Relaxed structures: Ni3Fe

The amount of Zn in Ni3Fe was varied, by putting it in place of one Fe atom in cells of 32 and 16 atoms. In each cell the atoms and the lattice relaxed.

Zn substituting for Fe in Ni3Fe (Pm-3m), 12.5% Zn, spin-polarized, relaxed in PBE (Quantum ESPRESSO):
{"group": "Pm-3m", "cell": {"a": 7.1}, "sites": [["Fe", "1b", 0.5, 0.5, 0.5], ["Fe", "3c", 0, 0.5, 0.5], ["Fe", "3d", 0, 0, 0.5], ["Ni", "12i", 0, 0.2525, 0.2525], ["Ni", "12j", 0.2505, 0.2505, 0.5], ["Zn", "1a", 0, 0, 0]]}

Zn substituting for Fe in Ni3Fe (Pm-3m), 25% Zn, spin-polarized, relaxed in PBE (Quantum ESPRESSO):
{"group": "Im-3m", "cell": {"a": 7.102}, "sites": [["Fe", "6b", 0, 0, 0.5], ["Ni", "24h", 0, 0.252, 0.252], ["Zn", "2a", 0, 0, 0]]}
